Na3TaNb2O9 (P-3m1)

Na3TaNb2O9 was derived from KTaO3 (Pm-3m) by replacing K by Li, then replacing Li by Na, then replacing 66.7% of the Ta by Nb in an ordered pattern.

How was it computed?
The geometry is from PBE (VASP, 520 eV cutoff) under symmetry constraints. Single-point runs followed with the hybrid HSE06@PBE (GPAW). Values from the machine-learned potential MACE-MPA-0 follow a separate relaxation.

Computing times, on virtual CPUs of a shared server
Method | k-points | One run
PBE (VASP) | 6×6×4 | not given
HSE06@PBE (GPAW) | 3×3×2 | 4.9 min on 4 CPUs
MACE-MPA-0 | n/a | 1 s on 1 CPU
One run is the wall time to compute the 15-atom cell from scratch, at fixed geometry with those k-points, plus any analysis of its bands, orbitals and charges, which differs between methods.

A machine-learned potential finds that this structure, once disturbed, distorts and gains at least 18 meV per atom.

Where are the atoms?
data_Na3TaNb2O9
_symmetry_space_group_name_H-M 'P-3m1'
_symmetry_Int_Tables_number 164
_cell_length_a 5.623
_cell_length_b 5.623
_cell_length_c 6.887
_cell_angle_alpha 90
_cell_angle_beta 90
_cell_angle_gamma 120
loop_
_atom_site_label
_atom_site_fract_x
_atom_site_fract_y
_atom_site_fract_z
O1 0.1668 0.3335 0.333
O2 0 0.5 0
Na1 0.6667 0.3333 0.3315
Na2 0 0 0
Nb1 0.3333 0.6667 0.1666
Ta1 0 0 0.5

Ta has 6 O at 1.99 Å; Nb has 6 O at 1.99 Å.

What is known of its stability?
At 0 K, MACE-MPA-0 finds it unstable, with imaginary vibration at the zone centre (down to 139i cm⁻¹).

What does the calculation predict?
Property | PBE | HSE06@PBE | MACE-MPA-0
Band gap (eV) | 1.81 | 3.66 | n/a
Formation energy (eV/atom) | −2.566 | n/a | −2.638
Volume per atom (Å³) | 12.57 | n/a | 12.80
Bulk modulus (GPa) | n/a | n/a | 180

In PBE the gap is indirect; the valence edge is mainly O p; the conduction edge is mainly Nb d and Ta d.